Relaxed structures: Ca3SnO

Biaxial strain was applied to Ca3SnO in the (111) plane. Positive strain is tensile. The atoms and the rest of the lattice relaxed, so that the only stress is the imposed one.

Ca3SnO (Pm-3m), relaxed in optB88-vdW (VASP):
{"group": "Pm-3m", "cell": {"a": 4.806}, "sites": [["Ca", "3c", 0, 0.5, 0.5], ["O", "1b", 0.5, 0.5, 0.5], ["Sn", "1a", 0, 0, 0]]}

Ca3SnO (Pm-3m), relaxed in vdW-DF2 (VASP):
{"group": "Pm-3m", "cell": {"a": 4.899}, "sites": [["Ca", "3c", 0, 0.5, 0.5], ["O", "1b", 0.5, 0.5, 0.5], ["Sn", "1a", 0, 0, 0]]}

Ca3SnO (Pm-3m), relaxed in rSCAN (VASP):
{"group": "Pm-3m", "cell": {"a": 4.82}, "sites": [["Ca", "3c", 0, 0.5, 0.5], ["O", "1b", 0.5, 0.5, 0.5], ["Sn", "1a", 0, 0, 0]]}

Ca3SnO (Pm-3m), relaxed in B1WC (VASP):
{"group": "Pm-3m", "cell": {"a": 4.78}, "sites": [["Ca", "3c", 0, 0.5, 0.5], ["O", "1b", 0.5, 0.5, 0.5], ["Sn", "1a", 0, 0, 0]]}

Ca3SnO (Pm-3m), -0.75% biaxial strain in the (111) plane, relaxed in HSE06 (our DFT code):
{"group": "R-3m", "cell": {"a": 6.776, "c": 8.382}, "sites": [["Ca", "9e", 0, 0.5, 0], ["O", "3b", 0, 0, 0.5], ["Sn", "3a", 0, 0, 0]]}

Ca3SnO (Pm-3m), -0.75% biaxial strain in the (111) plane, relaxed in PBEsol (our DFT code):
{"group": "R-3m", "cell": {"a": 6.701, "c": 8.291}, "sites": [["Ca", "9e", 0, 0.5, 0], ["O", "3b", 0, 0, 0.5], ["Sn", "3a", 0, 0, 0]]}

Ca3SnO (Pm-3m), -0.75% biaxial strain in the (111) plane, relaxed in r2SCAN (our DFT code):
{"group": "R-3m", "cell": {"a": 6.762, "c": 8.366}, "sites": [["Ca", "9e", 0, 0.5, 0], ["O", "3b", 0, 0, 0.5], ["Sn", "3a", 0, 0, 0]]}

Ca3SnO (Pm-3m), -0.75% biaxial strain in the (111) plane, relaxed in optB88-vdW (VASP):
{"group": "R-3m", "cell": {"a": 6.745, "c": 8.348}, "sites": [["Ca", "9e", 0, 0.5, 0], ["O", "3b", 0, 0, 0.5], ["Sn", "3a", 0, 0, 0]]}

Ca3SnO (Pm-3m), -0.75% biaxial strain in the (111) plane, relaxed in vdW-DF2 (VASP):
{"group": "R-3m", "cell": {"a": 6.876, "c": 8.509}, "sites": [["Ca", "9e", 0, 0.5, 0], ["O", "3b", 0, 0, 0.5], ["Sn", "3a", 0, 0, 0]]}

Ca3SnO (Pm-3m), -0.75% biaxial strain in the (111) plane, relaxed in rSCAN (VASP):
{"group": "R-3m", "cell": {"a": 6.765, "c": 8.37}, "sites": [["Ca", "9e", 0, 0.5, 0], ["O", "3b", 0, 0, 0.5], ["Sn", "3a", 0, 0, 0]]}

Ca3SnO (Pm-3m), -0.75% biaxial strain in the (111) plane, relaxed in B1WC (VASP):
{"group": "R-3m", "cell": {"a": 6.709, "c": 8.3}, "sites": [["Ca", "9e", 0, 0.5, 0], ["O", "3b", 0, 0, 0.5], ["Sn", "3a", 0, 0, 0]]}

Ca3SnO (Pm-3m), -0.75% biaxial strain in the (111) plane, relaxed in rev-vdW-DF2 (CP2K):
{"group": "R-3m", "cell": {"a": 6.775, "c": 8.383}, "sites": [["Ca", "9e", 0, 0.5, 0], ["O", "3b", 0, 0, 0.5], ["Sn", "3a", 0, 0, 0]]}

Ca3SnO (Pm-3m), +0.75% biaxial strain in the (111) plane, relaxed in HSE06 (our DFT code):
{"group": "R-3m", "cell": {"a": 6.878, "c": 8.342}, "sites": [["Ca", "9e", 0, 0.5, 0], ["O", "3b", 0, 0, 0.5], ["Sn", "3a", 0, 0, 0]]}

Ca3SnO (Pm-3m), +0.75% biaxial strain in the (111) plane, relaxed in PBEsol (our DFT code):
{"group": "R-3m", "cell": {"a": 6.802, "c": 8.246}, "sites": [["Ca", "9e", 0, 0.5, 0], ["O", "3b", 0, 0, 0.5], ["Sn", "3a", 0, 0, 0]]}

Ca3SnO (Pm-3m), +0.75% biaxial strain in the (111) plane, relaxed in r2SCAN (our DFT code):
{"group": "R-3m", "cell": {"a": 6.864, "c": 8.323}, "sites": [["Ca", "9e", 0, 0.5, 0], ["O", "3b", 0, 0, 0.5], ["Sn", "3a", 0, 0, 0]]}

Ca3SnO (Pm-3m), +0.75% biaxial strain in the (111) plane, relaxed in optB88-vdW (VASP):
{"group": "R-3m", "cell": {"a": 6.847, "c": 8.3}, "sites": [["Ca", "9e", 0, 0.5, 0], ["O", "3b", 0, 0, 0.5], ["Sn", "3a", 0, 0, 0]]}

Ca3SnO (Pm-3m), +0.75% biaxial strain in the (111) plane, relaxed in vdW-DF2 (VASP):
{"group": "R-3m", "cell": {"a": 6.979, "c": 8.461}, "sites": [["Ca", "9e", 0, 0.5, 0], ["O", "3b", 0, 0, 0.5], ["Sn", "3a", 0, 0, 0]]}

Ca3SnO (Pm-3m), +0.75% biaxial strain in the (111) plane, relaxed in rSCAN (VASP):
{"group": "R-3m", "cell": {"a": 6.867, "c": 8.325}, "sites": [["Ca", "9e", 0, 0.5, 0], ["O", "3b", 0, 0, 0.5], ["Sn", "3a", 0, 0, 0]]}

Ca3SnO (Pm-3m), +0.75% biaxial strain in the (111) plane, relaxed in B1WC (VASP):
{"group": "R-3m", "cell": {"a": 6.811, "c": 8.258}, "sites": [["Ca", "9e", 0, 0.5, 0], ["O", "3b", 0, 0, 0.5], ["Sn", "3a", 0, 0, 0]]}

Ca3SnO (Pm-3m), +0.75% biaxial strain in the (111) plane, relaxed in rev-vdW-DF2 (CP2K):
{"group": "R-3m", "cell": {"a": 6.878, "c": 8.34}, "sites": [["Ca", "9e", 0, 0.5, 0], ["O", "3b", 0, 0, 0.5], ["Sn", "3a", 0, 0, 0]]}

Ca3SnO (Pm-3m), +1.5% biaxial strain in the (111) plane, relaxed in HSE06 (our DFT code):
{"group": "R-3m", "cell": {"a": 6.93, "c": 8.323}, "sites": [["Ca", "9e", 0, 0.5, 0], ["O", "3b", 0, 0, 0.5], ["Sn", "3a", 0, 0, 0]]}

Ca3SnO (Pm-3m), +1.5% biaxial strain in the (111) plane, relaxed in PBEsol (our DFT code):
{"group": "R-3m", "cell": {"a": 6.852, "c": 8.225}, "sites": [["Ca", "9e", 0, 0.5, 0], ["O", "3b", 0, 0, 0.5], ["Sn", "3a", 0, 0, 0]]}

Ca3SnO (Pm-3m), +1.5% biaxial strain in the (111) plane, relaxed in r2SCAN (our DFT code):
{"group": "R-3m", "cell": {"a": 6.915, "c": 8.303}, "sites": [["Ca", "9e", 0, 0.5, 0], ["O", "3b", 0, 0, 0.5], ["Sn", "3a", 0, 0, 0]]}

Ca3SnO (Pm-3m), +1.5% biaxial strain in the (111) plane, relaxed in optB88-vdW (VASP):
{"group": "R-3m", "cell": {"a": 6.898, "c": 8.278}, "sites": [["Ca", "9e", 0, 0.5, 0], ["O", "3b", 0, 0, 0.5], ["Sn", "3a", 0, 0, 0]]}

Ca3SnO (Pm-3m), +1.5% biaxial strain in the (111) plane, relaxed in vdW-DF2 (VASP):
{"group": "R-3m", "cell": {"a": 7.031, "c": 8.438}, "sites": [["Ca", "9e", 0, 0.5, 0], ["O", "3b", 0, 0, 0.5], ["Sn", "3a", 0, 0, 0]]}

Ca3SnO (Pm-3m), +1.5% biaxial strain in the (111) plane, relaxed in rSCAN (VASP):
{"group": "R-3m", "cell": {"a": 6.919, "c": 8.307}, "sites": [["Ca", "9e", 0, 0.5, 0], ["O", "3b", 0, 0, 0.5], ["Sn", "3a", 0, 0, 0]]}

Ca3SnO (Pm-3m), +1.5% biaxial strain in the (111) plane, relaxed in B1WC (VASP):
{"group": "R-3m", "cell": {"a": 6.861, "c": 8.237}, "sites": [["Ca", "9e", 0, 0.5, 0], ["O", "3b", 0, 0, 0.5], ["Sn", "3a", 0, 0, 0]]}

Ca3SnO (Pm-3m), +1.5% biaxial strain in the (111) plane, relaxed in rev-vdW-DF2 (CP2K):
{"group": "R-3m", "cell": {"a": 6.929, "c": 8.319}, "sites": [["Ca", "9e", 0, 0.5, 0], ["O", "3b", 0, 0, 0.5], ["Sn", "3a", 0, 0, 0]]}

Ca3SnO (Pm-3m), +1.5% biaxial strain in the (111) plane, other dimensions held, relaxed in HSE06 (our DFT code):
{"group": "R-3m", "cell": {"a": 6.93, "c": 8.362}, "sites": [["Ca", "9e", 0, 0.5, 0], ["O", "3b", 0, 0, 0.5], ["Sn", "3a", 0, 0, 0]]}

Ca3SnO (Pm-3m), +1.5% biaxial strain in the (111) plane, other dimensions held, relaxed in PBEsol (our DFT code):
{"group": "R-3m", "cell": {"a": 6.852, "c": 8.268}, "sites": [["Ca", "9e", 0, 0.5, 0], ["O", "3b", 0, 0, 0.5], ["Sn", "3a", 0, 0, 0]]}

Ca3SnO (Pm-3m), +1.5% biaxial strain in the (111) plane, other dimensions held, relaxed in r2SCAN (our DFT code):
{"group": "R-3m", "cell": {"a": 6.915, "c": 8.344}, "sites": [["Ca", "9e", 0, 0.5, 0], ["O", "3b", 0, 0, 0.5], ["Sn", "3a", 0, 0, 0]]}

Ca3SnO (Pm-3m), +1.5% biaxial strain in the (111) plane, other dimensions held, relaxed in optB88-vdW (VASP):
{"group": "R-3m", "cell": {"a": 6.898, "c": 8.324}, "sites": [["Ca", "9e", 0, 0.5, 0], ["O", "3b", 0, 0, 0.5], ["Sn", "3a", 0, 0, 0]]}

Ca3SnO (Pm-3m), +1.5% biaxial strain in the (111) plane, other dimensions held, relaxed in vdW-DF2 (VASP):
{"group": "R-3m", "cell": {"a": 7.031, "c": 8.484}, "sites": [["Ca", "9e", 0, 0.5, 0], ["O", "3b", 0, 0, 0.5], ["Sn", "3a", 0, 0, 0]]}

Ca3SnO (Pm-3m), +1.5% biaxial strain in the (111) plane, other dimensions held, relaxed in rSCAN (VASP):
{"group": "R-3m", "cell": {"a": 6.919, "c": 8.348}, "sites": [["Ca", "9e", 0, 0.5, 0], ["O", "3b", 0, 0, 0.5], ["Sn", "3a", 0, 0, 0]]}

Ca3SnO (Pm-3m), +1.5% biaxial strain in the (111) plane, other dimensions held, relaxed in B1WC (VASP):
{"group": "R-3m", "cell": {"a": 6.861, "c": 8.279}, "sites": [["Ca", "9e", 0, 0.5, 0], ["O", "3b", 0, 0, 0.5], ["Sn", "3a", 0, 0, 0]]}

Ca3SnO (Pm-3m), +1.5% biaxial strain in the (111) plane, other dimensions held, relaxed in rev-vdW-DF2 (CP2K):
{"group": "R-3m", "cell": {"a": 6.929, "c": 8.361}, "sites": [["Ca", "9e", 0, 0.5, 0], ["O", "3b", 0, 0, 0.5], ["Sn", "3a", 0, 0, 0]]}
